Relaxed structures: HfSeTe

Sheets with different numbers of layers were taken from layered HfSeTe, stacked as in the bulk. Each sheet stands free in vacuum, and its atoms and in-plane lattice relaxed.

HfSeTe (Cm), relaxed in r2SCAN+D3(BJ):
{"group": "Cm", "cell": {"a": 14.661, "b": 3.862, "c": 9.528, "beta": 108.44}, "sites": [["Hf", "2a", 0.0024, 0, 0.9975], ["Hf", "2a", 0.167, 0.5, 0.3324], ["Hf", "2a", 0.3368, 0, 0.6642], ["Se", "2a", 0.0228, 0.5, 0.8121], ["Se", "2a", 0.3564, 0.5, 0.4847], ["Se", "2a", 0.4803, 0, 0.1793], ["Te", "2a", 0.1286, 0, 0.5281], ["Te", "2a", 0.2074, 0, 0.1373], ["Te", "2a", 0.2984, 0.5, 0.8644]]}

A sheet of HfSeTe (Cm), 1 layer, relaxed in r2SCAN+D3(BJ):
9
Lattice="3.8737 0 0 -1.9369 10.0373 0 0 0 16.6916" pbc="T T F"
Te 1.937 7.797 6.478
Se 1.937 1.165 6.83
Se 0 4.416 6.892
Hf 0 0.006 8.299
Hf 0 6.698 8.306
Hf 1.937 3.333 8.351
Se 0 8.924 9.774
Te 1.937 5.632 10.132
Te 0 2.178 10.178

A sheet of HfSeTe (Cm), 1 layer, relaxed in rVV10:
9
Lattice="3.8908 0 0 -1.9454 10.1282 0 0 0 16.6916" pbc="T T F"
Te 1.945 7.873 6.446
Se 1.945 1.172 6.794
Se 0 4.467 6.851
Hf 0 0.006 8.306
Hf 1.945 3.362 8.333
Hf 0 6.762 8.313
Se 0 9.001 9.817
Te 0 2.201 10.209
Te 1.945 5.669 10.169

A sheet of HfSeTe (Cm), 2 layers, relaxed in r2SCAN+D3(BJ):
18
Lattice="3.8678 0 0 -1.9339 10.0274 0 0 0 23.2951" pbc="T T F"
Te 1.934 7.801 6.473
Se 1.934 1.16 6.809
Se 0 4.442 6.851
Hf 0 0.013 8.291
Hf 1.934 3.346 8.3
Hf 0 6.704 8.308
Se 0 8.925 9.781
Te 0 2.21 10.127
Te 1.934 5.62 10.118
Te 1.934 0.89 13.133
Se 0 4.31 13.435
Se 1.934 7.574 13.498
Hf 1.934 3.154 14.919
Hf 0 6.481 14.953
Hf 1.934 9.837 14.953
Se 0 2.044 16.401
Te 1.934 5.328 16.784
Te 0 8.753 16.773

A sheet of HfSeTe (Cm), 2 layers, relaxed in rVV10:
18
Lattice="3.891 0 0 -1.9455 10.1248 0 0 0 23.2951" pbc="T T F"
Te 1.945 7.875 6.454
Se 1.945 1.16 6.782
Se 0 4.494 6.817
Hf 0 0.006 8.306
Hf 1.945 3.373 8.285
Hf 0 6.766 8.329
Se 0 9.005 9.836
Te 0 2.234 10.159
Te 1.945 5.657 10.167
Te 1.945 0.902 13.1
Se 0 4.353 13.388
Se 1.945 7.664 13.444
Hf 1.945 3.19 14.917
Hf 0 6.549 14.924
Hf 1.945 9.939 14.958
Se 0 2.069 16.435
Te 1.945 5.39 16.803
Te 0 8.827 16.805
